Relaxed structures: InGaO3

The amount of Si in InGaO3 was varied, by putting it in place of one Ga atom in cells of 40 and 20 atoms. In each cell the atoms and the lattice relaxed.

Si substituting for Ga in InGaO3 (R-3), 12.5% Si, relaxed in PBEsol (VASP):
{"group": "R3", "cell": {"a": 10.45, "c": 14.181}, "sites": [["Ga", "3a", 0, 0, 0.8495], ["Ga", "9b", 0.0018, 0.5014, 0.8496], ["Ga", "9b", 0.1664, 0.3347, 0.4831], ["In", "3a", 0, 0, 0.3696], ["In", "3a", 0, 0, 0.6377], ["In", "9b", 0.1666, 0.3362, 0.9686], ["In", "9b", 0.1677, 0.8302, 0.6962], ["O", "9b", 0.0102, 0.1913, 0.5773], ["O", "9b", 0.011, 0.1448, 0.2411], ["O", "9b", 0.0114, 0.6549, 0.2454], ["O", "9b", 0.0168, 0.8592, 0.0952], ["O", "9b", 0.0265, 0.3461, 0.0861], ["O", "9b", 0.1497, 0.6795, 0.0868], ["O", "9b", 0.1554, 0.1446, 0.7547], ["O", "9b", 0.1779, 0.0227, 0.9114], ["Si", "3a", 0, 0, 0.1569]]}

Si substituting for Ga in InGaO3 (R-3), 25% Si, relaxed in PBEsol (VASP):
20
Lattice="4.506 2.6015 0 -4.506 2.6015 0 -1.502 -2.6015 9.5173" pbc="T T T"
In -1.502 2.602 0.494
O -1.597 0.643 1.225
O 1.355 1.061 1.225
O 0.241 3.499 1.225
Ga 0 0 2.158
Ga 1.502 2.602 2.603
O 0.126 1.544 3.501
O -3.232 1.721 3.501
O 3.106 1.938 3.501
In -1.502 2.602 4.294
In 0 0 5.209
O -4.454 0.617 6.104
O -1.744 0.947 6.104
O 1.693 1.037 6.104
Si -3.004 0 7.001
Ga -1.502 2.602 7.333
O -1.78 -0.814 8.171
O -2.911 1.467 8.171
O 0.185 1.949 8.171
In 0 0 9.077
